YNiPt4 (Cmmm)

YNiPt4 was modelled from YNi5 (P6/mmm) by replacing 80% of the Ni by Pt in an ordered pattern.

Method
We optimised the atoms and lattice with plane-wave PBEsol in GPAW, keeping the symmetry. For comparison we relaxed it with the machine-learned potential PET-OMat-S.

Computing times, on virtual CPUs of a shared server
Method | k-points | One run
PBEsol (GPAW) | 9×9×10 | 2.3 min on 8 CPUs
r2SCAN (VASP) | 9×9×10 | not given
PET-OMat-S | n/a | under 1 s on 1 CPU
One run is the wall time to compute the 6-atom cell from scratch, at fixed geometry with those k-points, plus any analysis of its bands, orbitals and charges, which differs between methods.

The density of states is a broadened average over interpolated bands, and can be 20% or more from the value at the Fermi level itself. The properties listed below are for a state with no moment on Ni.

Structure
data_YNiPt4
_symmetry_space_group_name_H-M 'Cmmm'
_symmetry_Int_Tables_number 65
_cell_length_a 5.335
_cell_length_b 8.662
_cell_length_c 4.343
_cell_angle_alpha 90
_cell_angle_beta 90
_cell_angle_gamma 90
loop_
_atom_site_label
_atom_site_fract_x
_atom_site_fract_y
_atom_site_fract_z
Pt1 0.25 0.25 0.5
Pt2 0 0.3402 0
Ni1 0 0.5 0.5
Y1 0 0 0

Properties
Property | PBEsol | PET-OMat-S
Formation energy (eV/atom) | −0.647 | −0.682
Volume per atom (Å³) | 16.73 | 17.34
Bulk modulus (GPa) | n/a | 176
Density of states within 0.4 eV of E_F (states/eV per atom) | 0.80 | n/a

It has no band gap in PBEsol, and the states at the Fermi level are mainly Pt d and Ni d.

Stability
At 0 K, PET-OMat-S finds no imaginary vibration in a supercell of 48 atoms. Its PBEsol energy of mixing from YNi5 and YPt5 in the P6/mmm structure is −58 meV/atom.